Relaxed structures: PdNiGeSi

Films of PdNiGeSi with (110) faces were cut to different thicknesses. Each has the bulk's composition, and bare surfaces. Indices refer to the conventional cell of the ordered crystal (Pmm2). On the tetragonal axes of the simpler crystal in which Si and Ge aren't told apart, (110) is of the type {110}. The in-plane lattice was held at the bulk's, and all atoms relaxed.

The (110) surface of PdNiGeSi (Pmm2), 4.6 Å film, relaxed in PBEsol (VASP):
8
Lattice="4.9746 0 0 0 4.6444 0 0 0 15.3214" pbc="T T F"
Pd 1.665 2.396 6.384
Ge 4.153 2.396 6.402
Si 0.809 0.074 6.636
Ni 3.322 0.074 6.709
Ni 3.322 2.396 8.612
Si 0.809 2.397 8.685
Pd 1.665 0.074 8.937
Ge 4.153 0.074 8.92
